Relaxed structures: GeO2

Films of GeO2 with (110) faces were cut to different thicknesses. Each has the bulk's composition, and bare surfaces. The in-plane lattice was held at the bulk's, and all atoms relaxed.

The (110) surface of GeO2 (I-42d), 5.4 Å film, relaxed in r2SCAN (VASP):
9
Lattice="5.1945 -0.0198 0 -0.2497 5.1885 0 0 0 17.2875" pbc="T T F"
O 4.528 0.849 6.207
Ge 5.06 2.13 7.061
O 1.42 2.917 7.241
O 4.083 3.026 8.222
Ge 2.431 2.624 8.644
O 2.102 0.955 9.066
O 2.094 3.621 10.046
Ge 3.041 0.019 10.227
O 4.298 0.608 11.081

The (110) surface of GeO2 (I-42d), 5.4 Å film, relaxed in PBEsol (GPAW):
9
Lattice="5.1895 0.0017 0 -0.2281 5.1845 0 0 0 17.2875" pbc="T T F"
O 4.503 0.862 6.236
Ge 5.083 2.154 7.091
O 1.464 2.957 7.202
O 4.125 3.079 8.281
Ge 2.449 2.624 8.644
O 2.068 0.929 9.006
O 2.073 3.593 10.086
Ge 3.034 0.013 10.197
O 4.3 0.65 11.052

The (110) surface of GeO2 (I-42d), 7.2 Å film, relaxed in r2SCAN (VASP):
12
Lattice="5.1945 -0.0198 0 -0.2497 5.1885 0 0 0 19.0796" pbc="T T F"
O 4.592 0.945 6.169
Ge -0.048 2.211 7.056
O 1.517 2.972 7.21
O 4.192 3.059 8.265
Ge 2.518 2.696 8.622
O 2.188 1.03 9.049
O 2.064 3.624 10.031
Ge 2.643 0.102 10.458
O 4.317 0.465 10.815
O 1.641 0.377 11.87
Ge -0.172 4.806 12.024
O 4.467 3.539 12.91

The (110) surface of GeO2 (I-42d), 7.2 Å film, relaxed in PBEsol (GPAW):
12
Lattice="5.1895 0.0017 0 -0.2281 5.1845 0 0 0 19.0796" pbc="T T F"
O 4.569 0.986 6.129
Ge -0.031 2.215 7.062
O 1.552 3.003 7.178
O 4.225 3.084 8.32
Ge 2.526 2.686 8.627
O 2.157 0.992 9.002
O 2.043 3.584 10.078
Ge 2.64 0.094 10.452
O 4.34 0.492 10.759
O 1.666 0.411 11.902
Ge -0.145 4.808 12.018
O 4.455 3.578 12.951

The (110) surface of GeO2 (I-42d), 9.0 Å film, relaxed in r2SCAN (VASP):
15
Lattice="5.1945 -0.0198 0 -0.2497 5.1885 0 0 0 20.8716" pbc="T T F"
O 4.551 0.897 6.123
Ge 5.089 2.131 7.037
O 1.455 2.915 7.218
O 4.131 2.979 8.255
Ge 2.46 2.614 8.62
O 2.136 0.936 9.015
O 2.026 3.526 10.051
Ge 2.569 0.017 10.436
O 4.234 0.384 10.82
O 1.632 0.409 11.856
Ge 5.164 -0.009 12.251
O 4.624 3.495 12.617
O 4.819 0.982 13.654
Ge 0.319 2.594 13.835
O 1.528 3.187 14.749

The (110) surface of GeO2 (I-42d), 9.0 Å film, relaxed in PBEsol (GPAW):
15
Lattice="5.1895 0.0017 0 -0.2281 5.1845 0 0 0 20.8716" pbc="T T F"
O 4.549 0.934 6.114
Ge -0.067 2.163 7.056
O 1.508 2.965 7.186
O 4.183 3.019 8.318
Ge 2.485 2.628 8.629
O 2.104 0.927 8.977
O 2.013 3.511 10.095
Ge 2.561 0.033 10.436
O 4.252 0.428 10.777
O 1.647 0.45 11.895
Ge 4.926 5.18 12.243
O 4.612 3.466 12.554
O 4.775 0.957 13.686
Ge 0.317 2.564 13.815
O 1.521 3.192 14.758
